Relaxed structures: Sr2ScNbO6

In Sr2ScNbO6, one O atom in 24 (5-fold site) was replaced by N, F or Cl. All runs used one cell of 40 atoms, in which the atoms and the lattice relaxed.

Sr2ScNbO6 (C2/m), relaxed in r2SCAN+D3(BJ):
{"group": "C2/m", "cell": {"a": 9.821, "b": 5.68, "c": 5.717, "beta": 125.48}, "sites": [["Nb", "2d", 0, 0.5, 0.5], ["O", "4i", 0.2433, 0.5, 0.8105], ["O", "8j", 0.036, 0.2553, 0.293], ["Sc", "2a", 0, 0, 0], ["Sr", "4i", 0.2498, 0, 0.7439]]}

Sr2ScNbO6 (C2/m), relaxed in HSEsol:
{"group": "C2/m", "cell": {"a": 9.752, "b": 5.641, "c": 5.674, "beta": 125.45}, "sites": [["Nb", "2d", 0, 0.5, 0.5], ["O", "4i", 0.2428, 0.5, 0.8101], ["O", "8j", 0.0361, 0.2557, 0.2935], ["Sc", "2a", 0, 0, 0], ["Sr", "4i", 0.2498, 0, 0.7435]]}

N substituting for O (5-fold site) in Sr2ScNbO6 (C2/m), 1 in 24, spin-polarized, relaxed in r2SCAN:
40
Lattice="-3.3228 5.6896 4.6777 3.3228 5.6896 -4.6777 -6.5642 -5.6896 -4.7024" pbc="T T T"
O -3.875 1.445 -8.017
O -0.991 1.382 -6.037
Sr -3.257 0 -5.887
O -3.528 2.853 -5.595
Sc -6.556 0 -4.698
Sc -1.62 2.849 -4.69
O -4.658 0 -3.801
O 0.291 2.853 -3.796
N -4.677 5.69 -3.776
Sr -4.941 -2.866 -3.494
Sr -4.941 2.866 -3.494
Sr 0.019 5.69 -3.478
O -7.173 -1.457 -3.325
O -2.251 1.396 -3.32
O -7.173 1.457 -3.325
O -7.198 4.245 -3.339
O -2.214 4.303 -3.304
O -2.214 7.077 -3.304
Nb -3.294 0 -2.36
Nb -3.242 5.69 -2.323
O -4.337 -1.391 -1.389
O -4.337 1.391 -1.389
O 0.6 1.453 -1.401
O 0.632 4.235 -1.365
O -4.314 4.308 -1.359
O 0.632 7.144 -1.365
Sr -6.555 0 -1.258
Sr -1.617 2.843 -1.204
Sr -1.617 8.536 -1.204
O -1.937 0 -0.908
O -6.851 2.837 -0.917
O -1.878 5.69 -0.857
Sc -0.043 0 -0.041
Sc -4.943 2.841 -0.012
O -3.031 2.837 0.882
Sr -3.336 5.69 1.179
O -5.574 4.293 1.358
Nb -1.661 2.846 2.335
Nb -1.661 8.533 2.335
O -2.723 4.237 3.277

N substituting for O (5-fold site) in Sr2ScNbO6 (C2/m), 1 in 24, spin-polarized, relaxed in PBEsol:
40
Lattice="-3.3061 5.6617 4.6575 3.3061 5.6617 -4.6575 -6.5233 -5.6617 -4.6763" pbc="T T T"
O -3.829 1.435 -7.968
O -0.995 1.38 -6.013
Sr -3.229 0 -5.868
O -3.515 2.836 -5.547
Sc -6.52 0 -4.674
Sc -1.608 2.835 -4.667
O -4.614 0 -3.804
O 0.304 2.841 -3.797
N -4.641 5.662 -3.76
Sr -4.913 -2.853 -3.469
Sr -4.913 2.853 -3.469
Sr 0.016 5.662 -3.455
O -7.111 -1.449 -3.295
O -7.111 1.449 -3.295
O -2.217 1.393 -3.291
O -7.135 4.227 -3.311
O -2.183 4.279 -3.28
O -2.183 7.045 -3.28
Nb -3.275 0 -2.348
Nb -3.232 5.662 -2.323
O -4.329 -1.387 -1.391
O -4.329 1.387 -1.391
O 0.585 1.443 -1.403
O 0.613 4.216 -1.37
O -4.301 4.282 -1.356
O 0.613 7.107 -1.37
Sr -6.519 0 -1.248
Sr -1.604 2.832 -1.203
Sr -1.604 8.491 -1.203
O -1.939 0 -0.88
O -6.821 2.825 -0.889
O -1.879 5.662 -0.834
Sc -0.041 0 -0.039
Sc -4.914 2.826 -0.01
O -3.002 2.821 0.861
Sr -3.321 5.662 1.175
O -5.524 4.269 1.367
Nb -1.652 2.833 2.326
Nb -1.652 8.49 2.326
O -2.721 4.219 3.255

N substituting for O (5-fold site) in Sr2ScNbO6 (C2/m), 1 in 24, spin-polarized, relaxed in r2SCAN+D3(BJ):
40
Lattice="-3.314 5.6704 4.6655 3.314 5.6704 -4.6655 -6.5419 -5.6704 -4.6865" pbc="T T T"
O -3.855 1.438 -7.991
O -0.99 1.378 -6.021
Sr -3.243 0 -5.87
O -3.517 2.843 -5.573
Sc -6.534 0 -4.682
Sc -1.613 2.839 -4.676
O -4.638 0 -3.794
O 0.294 2.843 -3.79
N -4.659 5.67 -3.769
Sr -4.924 -2.855 -3.483
Sr -4.924 2.855 -3.483
Sr 0.019 5.67 -3.468
O -7.146 -1.451 -3.312
O -2.239 1.393 -3.308
O -7.146 1.451 -3.312
O -7.169 4.232 -3.325
O -2.202 4.287 -3.293
O -2.202 7.054 -3.293
Nb -3.283 0 -2.352
Nb -3.232 5.67 -2.316
O -4.326 -1.388 -1.385
O -4.326 1.388 -1.385
O 0.595 1.447 -1.399
O 0.627 4.222 -1.363
O -4.304 4.292 -1.356
O 0.627 7.119 -1.363
Sr -6.536 0 -1.248
Sr -1.612 2.834 -1.2
Sr -1.612 8.507 -1.2
O -1.933 0 -0.899
O -6.831 2.827 -0.907
O -1.875 5.67 -0.849
Sc -0.043 0 -0.041
Sc -4.927 2.831 -0.01
O -3.02 2.827 0.876
Sr -3.326 5.67 1.177
O -5.553 4.278 1.358
Nb -1.657 2.837 2.329
Nb -1.657 8.504 2.329
O -2.719 4.224 3.267

N substituting for O (5-fold site) in Sr2ScNbO6 (C2/m), 1 in 24, spin-polarized, relaxed in HSE06:
40
Lattice="-3.312 5.6783 4.6635 3.312 5.6783 -4.6635 -6.5553 -5.6783 -4.6969" pbc="T T T"
O -3.883 1.445 -8.003
O -0.988 1.375 -6.023
Sr -3.255 0 -5.876
O -3.527 2.847 -5.594
Sc -6.544 0 -4.691
Sc -1.62 2.843 -4.68
O -4.651 0 -3.789
O 0.288 2.846 -3.779
N -4.673 5.678 -3.765
Sr -4.933 -2.868 -3.489
Sr -4.933 2.868 -3.489
Sr 0.018 5.678 -3.47
O -7.168 -1.457 -3.324
O -2.256 1.39 -3.315
O -7.168 1.457 -3.324
O -7.195 4.234 -3.339
O -2.22 4.297 -3.297
O -2.22 7.059 -3.297
Nb -3.291 0 -2.358
Nb -3.23 5.678 -2.312
O -4.323 -1.385 -1.389
O -4.323 1.385 -1.389
O 0.602 1.454 -1.396
O 0.634 4.224 -1.361
O -4.3 4.303 -1.359
O 0.634 7.133 -1.361
Sr -6.542 0 -1.264
Sr -1.614 2.835 -1.203
Sr -1.614 8.522 -1.203
O -1.934 0 -0.917
O -6.839 2.831 -0.93
O -1.876 5.678 -0.863
Sc -0.045 0 -0.043
Sc -4.932 2.835 -0.017
O -3.024 2.832 0.885
Sr -3.328 5.678 1.176
O -5.568 4.289 1.348
Nb -1.656 2.84 2.328
Nb -1.656 8.517 2.328
O -2.71 4.224 3.267

N substituting for O (5-fold site) in Sr2ScNbO6 (C2/m), 1 in 24, spin-polarized, relaxed in HSEsol:
40
Lattice="-3.2882 5.6315 4.6312 3.2882 5.6315 -4.6312 -6.5001 -5.6315 -4.6584" pbc="T T T"
O -3.837 1.43 -7.937
O -0.987 1.366 -5.983
Sr -3.223 0 -5.834
O -3.5 2.825 -5.539
Sc -6.488 0 -4.652
Sc -1.605 2.82 -4.645
O -4.606 0 -3.771
O 0.292 2.823 -3.762
N -4.627 5.631 -3.747
Sr -4.892 -2.841 -3.459
Sr -4.892 2.841 -3.459
Sr 0.019 5.631 -3.441
O -7.099 -1.443 -3.291
O -7.099 1.443 -3.291
O -2.227 1.381 -3.285
O -7.125 4.202 -3.306
O -2.189 4.259 -3.267
O -2.189 7.004 -3.267
Nb -3.264 0 -2.339
Nb -3.203 5.631 -2.293
O -4.298 -1.376 -1.381
O -4.298 1.376 -1.381
O 0.589 1.439 -1.392
O 0.621 4.191 -1.356
O -4.275 4.265 -1.352
O 0.621 7.072 -1.356
Sr -6.492 0 -1.247
Sr -1.599 2.812 -1.195
Sr -1.599 8.451 -1.195
O -1.924 0 -0.898
O -6.788 2.807 -0.908
O -1.865 5.631 -0.844
Sc -0.046 0 -0.043
Sc -4.893 2.812 -0.013
O -2.996 2.808 0.869
Sr -3.305 5.631 1.171
O -5.515 4.25 1.346
Nb -1.644 2.817 2.312
Nb -1.644 8.446 2.312
O -2.7 4.193 3.239

F substituting for O (5-fold site) in Sr2ScNbO6 (C2/m), 1 in 24, relaxed in r2SCAN:
40
Lattice="-3.3219 5.7011 4.6708 3.3219 5.7011 -4.6708 -6.5613 -5.7011 -4.6945" pbc="T T T"
O -3.836 1.449 -8.001
Nb -4.895 2.847 -7.029
O -1.036 1.379 -6.109
Sr -3.251 0 -5.878
O -3.525 2.848 -5.58
Sc -6.528 0 -4.682
Sc -1.624 2.846 -4.69
F -4.664 5.701 -3.876
O -4.665 0 -3.792
O 0.281 2.839 -3.786
Sr -4.938 -2.81 -3.492
Sr -4.938 2.81 -3.492
Sr 0.001 5.701 -3.495
O -7.177 -1.451 -3.33
O -2.236 1.395 -3.322
O -7.177 1.451 -3.33
O -7.157 4.252 -3.33
O -2.282 4.321 -3.322
O -2.282 7.081 -3.322
Nb -3.286 0 -2.361
Nb -8.217 2.854 -2.358
Nb -3.179 5.701 -2.22
O -4.315 -1.397 -1.372
O -4.315 1.397 -1.372
O -4.358 4.322 -1.438
O 0.606 4.252 -1.375
O 0.606 7.15 -1.375
Sr -6.53 0 -1.26
O 0.635 1.448 -1.339
Sr -1.603 2.811 -1.198
Sr -1.603 8.591 -1.198
O -1.897 0 -0.899
O -6.847 2.853 -0.91
O -1.914 5.701 -0.843
Sc -0.086 0 -0.028
Sc -4.946 2.855 -0.019
O -3.041 2.862 0.885
O -5.558 4.306 1.349
Sr -3.319 5.701 1.271
O -2.687 4.253 3.332

F substituting for O (5-fold site) in Sr2ScNbO6 (C2/m), 1 in 24, relaxed in PBEsol:
40
Lattice="-3.304 5.6719 4.648 3.304 5.6719 -4.648 -6.5252 -5.6719 -4.6711" pbc="T T T"
O -3.798 1.44 -7.952
Nb -4.868 -2.831 -6.994
Nb -4.868 2.831 -6.994
O -1.047 1.375 -6.089
Sr -3.229 0 -5.856
O -3.516 2.832 -5.535
Sc -6.492 0 -4.659
Sc -1.615 2.832 -4.666
F -4.622 5.672 -3.875
O -4.629 0 -3.791
O 0.29 2.827 -3.785
Sr -4.916 -2.792 -3.468
Sr -4.916 2.792 -3.468
Sr -0.006 5.672 -3.47
O -7.122 -1.441 -3.304
O -7.122 1.441 -3.304
O -2.206 1.39 -3.295
O -7.102 4.232 -3.304
O -2.254 4.295 -3.296
O -2.254 7.048 -3.296
Nb -3.266 0 -2.349
Nb -3.164 5.672 -2.208
O -4.308 -1.392 -1.375
O -4.308 1.392 -1.375
O 0.587 4.232 -1.378
O -4.351 4.297 -1.441
O 0.587 7.111 -1.378
Sr -6.487 0 -1.263
O 0.614 1.44 -1.343
Sr -1.59 2.797 -1.198
Sr -1.59 8.546 -1.198
O -1.899 0 -0.874
O -6.82 2.84 -0.887
O -1.914 5.672 -0.819
Sc -0.086 0 -0.027
Sc -4.919 2.84 -0.018
O -3.014 2.845 0.863
Sr -3.305 5.672 1.27
O -5.51 4.282 1.353
O -2.69 4.232 3.305

F substituting for O (5-fold site) in Sr2ScNbO6 (C2/m), 1 in 24, relaxed in r2SCAN+D3(BJ):
40
Lattice="-3.313 5.6819 4.658 3.313 5.6819 -4.658 -6.538 -5.6819 -4.6776" pbc="T T T"
O -3.814 1.443 -7.972
Nb -4.876 2.837 -7.005
O -1.036 1.376 -6.093
Sr -3.239 0 -5.859
O -3.513 2.838 -5.557
Sc -6.506 0 -4.666
Sc -1.617 2.836 -4.675
F -4.645 5.682 -3.864
O -4.647 0 -3.784
O 0.283 2.829 -3.779
Sr -4.921 -2.801 -3.48
Sr -4.921 2.801 -3.48
Sr 0 5.682 -3.485
O -7.149 -1.445 -3.316
O -7.149 1.445 -3.316
O -2.223 1.391 -3.309
O -7.127 4.239 -3.314
O -2.271 4.305 -3.311
O -2.271 7.059 -3.311
Nb -3.274 0 -2.353
Nb -8.189 2.845 -2.347
Nb -3.17 5.682 -2.213
O -4.304 -1.393 -1.367
O -4.304 1.393 -1.367
O 0.6 4.239 -1.374
O -4.348 4.306 -1.435
O 0.6 7.125 -1.374
Sr -6.508 0 -1.252
O 0.632 1.443 -1.335
Sr -1.597 2.803 -1.194
Sr -1.597 8.561 -1.194
O -1.892 0 -0.89
O -6.826 2.844 -0.899
O -1.91 5.682 -0.834
Sc -0.084 0 -0.026
Sc -4.93 2.846 -0.017
O -3.03 2.853 0.879
O -5.536 4.291 1.349
Sr -3.308 5.682 1.268
O -2.681 4.239 3.323

F substituting for O (5-fold site) in Sr2ScNbO6 (C2/m), 1 in 24, relaxed in HSE06:
40
Lattice="-3.3119 5.6883 4.6594 3.3119 5.6883 -4.6594 -6.5518 -5.6883 -4.6903" pbc="T T T"
O -3.842 1.448 -7.991
Nb -4.891 2.841 -7.019
O -1.033 1.372 -6.097
Sr -3.251 0 -5.87
O -3.525 2.844 -5.579
Sc -6.519 0 -4.678
Sc -1.625 2.841 -4.681
F -4.657 5.688 -3.872
O -4.659 0 -3.778
O 0.28 2.834 -3.771
Sr -4.93 -2.798 -3.486
Sr -4.93 2.798 -3.486
Sr 0.003 5.688 -3.486
O -7.17 -1.451 -3.329
O -2.24 1.389 -3.319
O -7.17 1.451 -3.329
O -7.154 4.24 -3.331
O -2.282 4.314 -3.314
O -2.282 7.062 -3.314
Nb -3.281 0 -2.359
Nb -8.203 2.847 -2.36
Nb -3.172 5.688 -2.217
O -4.302 -1.391 -1.37
O -4.302 1.391 -1.37
O 0.611 4.239 -1.369
O -4.345 4.316 -1.438
O 0.611 7.137 -1.369
Sr -6.514 0 -1.27
O 0.633 1.448 -1.339
Sr -1.601 2.802 -1.197
Sr -1.601 8.575 -1.197
O -1.896 0 -0.906
O -6.837 2.844 -0.919
O -1.914 5.688 -0.849
Sc -0.087 0 -0.031
Sc -4.937 2.848 -0.022
O -3.032 2.854 0.888
O -5.552 4.299 1.34
Sr -3.311 5.688 1.268
O -2.679 4.24 3.32

Cl substituting for O (5-fold site) in Sr2ScNbO6 (C2/m), 1 in 24, relaxed in r2SCAN:
40
Lattice="-3.3208 5.6961 4.6805 3.3208 5.6961 -4.6805 -6.7171 -5.6961 -4.8162" pbc="T T T"
O -4.073 1.44 -8.167
O -1.033 1.377 -6.085
Sr -3.348 0 -6.014
O -3.65 2.864 -5.705
Sc -6.658 0 -4.816
Sc -1.693 2.872 -4.734
Cl -4.743 5.696 -4.027
O -4.798 0 -3.866
O 0.241 2.85 -3.806
Sr -5.07 -2.773 -3.572
Sr -5.07 2.773 -3.572
O -7.313 -1.467 -3.459
O -7.313 1.467 -3.459
O -7.394 4.256 -3.486
Sr -0.011 5.696 -3.478
O -2.344 1.4 -3.397
O -2.228 4.311 -3.255
O -2.228 7.082 -3.255
Nb -3.371 0 -2.453
Nb 1.641 2.835 -2.341
Nb -3.13 5.696 -2.154
Sr -6.515 0 -1.588
O -4.415 -1.405 -1.459
O -4.415 1.405 -1.459
O 0.523 1.453 -1.421
O 0.625 4.243 -1.356
O -4.354 4.32 -1.404
O 0.625 7.149 -1.356
Sr -1.651 2.821 -1.21
Sr -1.651 8.571 -1.21
O -2.04 0 -0.962
O -6.971 2.833 -1.025
O -1.885 5.696 -0.767
Sc -0.266 0 -0.118
Sc -5.014 2.825 -0.053
O -3.08 2.846 0.874
Sr -3.412 5.696 1.224
O -5.665 4.296 1.284
Nb -1.68 2.861 2.339
O -2.798 4.243 3.259

Cl substituting for O (5-fold site) in Sr2ScNbO6 (C2/m), 1 in 24, relaxed in PBEsol:
40
Lattice="-3.3051 5.6661 4.6602 3.3051 5.6661 -4.6602 -6.6728 -5.6661 -4.7866" pbc="T T T"
O -4.02 1.43 -8.107
O -1.043 1.372 -6.068
Sr -3.317 0 -5.989
O -3.632 2.85 -5.656
Sc -6.612 0 -4.79
Sc -1.682 2.858 -4.711
Cl -4.695 5.666 -4.024
O -4.755 0 -3.861
O 0.253 2.836 -3.803
Sr -5.042 -2.768 -3.546
Sr -5.042 2.768 -3.546
Sr -0.013 5.666 -3.452
O -7.253 -1.459 -3.431
O -2.305 1.395 -3.367
O -7.253 1.459 -3.431
O -7.325 4.236 -3.447
O -2.204 4.285 -3.23
O -2.204 7.047 -3.23
Nb -3.346 0 -2.44
Nb 1.633 2.819 -2.33
Nb -3.117 5.666 -2.14
Sr -6.467 0 -1.584
O -4.398 -1.402 -1.46
O -4.398 1.402 -1.46
O 0.51 1.444 -1.417
O 0.605 4.222 -1.361
O -4.348 4.295 -1.408
O 0.605 7.11 -1.361
Sr -1.638 2.805 -1.207
Sr -1.638 8.527 -1.207
O -6.937 2.816 -0.996
O -2.041 0 -0.932
O -1.886 5.666 -0.741
Sc -0.264 0 -0.108
Sc -4.987 2.808 -0.051
O -3.053 2.83 0.857
Sr -3.395 5.666 1.228
O -5.61 4.271 1.293
Nb -1.672 2.847 2.33
O -2.795 4.222 3.243

Cl substituting for O (5-fold site) in Sr2ScNbO6 (C2/m), 1 in 24, relaxed in r2SCAN+D3(BJ):
40
Lattice="-3.3134 5.6775 4.6683 3.3134 5.6775 -4.6683 -6.6921 -5.6775 -4.7967" pbc="T T T"
O -4.047 1.435 -8.133
O -1.031 1.374 -6.069
Sr -3.332 0 -5.993
O -3.633 2.86 -5.68
Sc -6.632 0 -4.799
Sc -1.688 2.864 -4.72
Cl -4.722 5.677 -4.017
O -4.779 0 -3.854
O 0.244 2.841 -3.798
Sr -5.053 -2.768 -3.559
Sr -5.053 2.768 -3.559
O -7.36 4.242 -3.464
Sr -0.01 5.677 -3.467
O -7.287 -1.461 -3.444
O -2.328 1.396 -3.383
O -7.287 1.461 -3.444
O -2.218 4.295 -3.244
O -2.218 7.06 -3.244
Nb -3.357 0 -2.444
Nb 1.636 2.824 -2.336
Nb -3.122 5.677 -2.147
Sr -6.49 0 -1.576
O -4.398 -1.402 -1.453
O -4.398 1.402 -1.453
O 0.519 1.448 -1.415
O 0.621 4.229 -1.353
O -4.345 4.304 -1.401
O 0.621 7.126 -1.353
Sr -1.647 2.812 -1.206
Sr -1.647 8.543 -1.206
O -2.036 0 -0.95
O -6.947 2.818 -1.011
O -1.88 5.677 -0.76
Sc -0.264 0 -0.114
Sc -5.001 2.814 -0.052
O -3.069 2.836 0.871
Sr -3.399 5.677 1.221
O -5.641 4.281 1.285
Nb -1.677 2.853 2.333
O -2.794 4.229 3.253

Cl substituting for O (5-fold site) in Sr2ScNbO6 (C2/m), 1 in 24, relaxed in HSE06:
40
Lattice="-3.3094 5.6862 4.6663 3.3094 5.6862 -4.6663 -6.7088 -5.6862 -4.8121" pbc="T T T"
O -4.079 1.439 -8.153
O -1.029 1.371 -6.076
Sr -3.346 0 -6.007
O -3.651 2.856 -5.706
Sc -6.651 0 -4.811
Sc -1.693 2.866 -4.724
Cl -4.734 5.686 -4.027
O -4.795 0 -3.851
O 0.239 2.844 -3.79
Sr -5.065 -2.765 -3.574
Sr -5.065 2.765 -3.574
O -7.307 -1.467 -3.457
O -7.307 1.467 -3.457
O -7.388 4.247 -3.486
Sr -0.013 5.686 -3.465
O -2.351 1.395 -3.395
O -2.23 4.309 -3.247
O -2.23 7.063 -3.247
Nb -3.368 0 -2.449
Nb 1.635 2.831 -2.333
Nb -3.124 5.686 -2.15
Sr -6.497 0 -1.598
O -4.401 -1.401 -1.46
O -4.401 1.401 -1.46
O 0.522 1.455 -1.416
O -4.339 4.315 -1.41
O 0.626 4.233 -1.35
O 0.626 7.139 -1.35
Sr -1.649 2.815 -1.207
Sr -1.649 8.558 -1.207
O -2.037 0 -0.97
O -6.96 2.83 -1.04
O -1.89 5.686 -0.771
Sc -0.266 0 -0.117
Sc -5.002 2.821 -0.058
O -3.07 2.842 0.876
Sr -3.405 5.686 1.228
O -5.661 4.291 1.272
Nb -1.675 2.855 2.333
O -2.788 4.231 3.25
